Monoclinic Sn2Pb2SiGe5 from first principles

This crystal was modelled from Sn2Si3Ge5 (C2; itself made from SiGe by substitution) by replacing 66.7% of the Si by Pb in an ordered pattern.

We optimised the atoms and lattice with plane-wave PBEsol, keeping the symmetry. We then ran r2SCAN on the result. For comparison we relaxed it with the machine-learned potential MACE-MPA-0.

Computing times, on virtual CPUs of a shared Intel Xeon (Granite Rapids) server
Method | k-points | One run
PBEsol | 7×7×5 | 4.7 min on 2 CPUs
r2SCAN | 7×7×5 | 7.1 min on 1 CPU
MACE-MPA-0 | n/a | under 1 s on 1 CPU
One run is the wall time to compute the 10-atom cell from scratch, at fixed geometry with those k-points, plus any analysis of its bands, orbitals and charges, which differs between methods.

The density of states is a broadened average over interpolated bands, and can be 20% or more from the value at the Fermi level itself.

The crystal is monoclinic (C2). Its primitive cell in POSCAR format:
Sn2Pb2SiGe5
1.0
6.767 -3.0399 0.0106
6.767 3.0399 0.0106
-6.7564 0 6.7858
Si Pb Ge Sn
1 2 5 2
Direct
0.0009 0.9991 0
0.2049 0.2055 0.6062
0.7945 0.7951 0.3938
0.1416 0.6845 0.726
0.3155 0.8584 0.274
0.5919 0.036 0.9102
0.7359 0.2641 0.5
0.964 0.4081 0.0898
0.398 0.3971 0.1904
0.6029 0.602 0.8096

Property | Method and value
Formation energy (eV/atom) | PBEsol gives 0.144, MACE-MPA-0 gives 0.137
Volume per atom (Å³) | PBEsol gives 27.96, MACE-MPA-0 gives 28.44
Bulk modulus (GPa) | MACE-MPA-0 gives 40
Density of states within 0.4 eV of E_F (states/eV per atom) | PBEsol gives 0.10, r2SCAN gives 0.06

It has no band gap in PBEsol.

At 0 K, MACE-MPA-0 finds no imaginary vibration in a supercell of 40 atoms. In PBEsol it is unstable against its elements.